Relaxed structures: Pt2SiGe

Films of Pt2SiGe with (010) faces were cut to different thicknesses. Each has the bulk's composition, and bare surfaces. Indices refer to the conventional cell of the ordered crystal (Pmc21). The in-plane lattice was held at the bulk's, and all atoms relaxed.

The (010) surface of Pt2SiGe (Pmc21), 6.1 Å film, relaxed in PBE (VASP):
8
Lattice="5.7409 0 0 0 3.6896 0 0 0 18.2617" pbc="T T F"
Ge 1.087 0.922 6.863
Pt 2.762 2.767 6.935
Si 4.886 2.767 7.892
Pt 2.747 0.922 9.05
Pt 5.617 0.922 9.211
Si 2.015 2.767 10.369
Pt 5.632 2.767 11.326
Ge 3.958 0.922 11.398

The (010) surface of Pt2SiGe (Pmc21), 12.2 Å film, relaxed in PBE (VASP):
16
Lattice="5.7409 0 0 0 3.6896 0 0 0 24.3639" pbc="T T F"
Ge 1.058 0.922 6.831
Pt 2.8 2.767 6.818
Si 4.842 2.767 7.969
Pt 2.777 0.922 8.926
Pt 5.678 0.922 9.35
Si 1.802 2.767 10.124
Ge 3.947 0.922 11.184
Pt 0.059 2.767 11.759
Pt 2.93 2.767 12.605
Ge 1.077 0.922 13.18
Si 4.672 2.767 14.24
Pt 2.807 0.922 15.014
Pt 5.648 0.922 15.438
Si 1.972 2.767 16.395
Ge 3.929 0.922 17.533
Pt 5.67 2.767 17.545
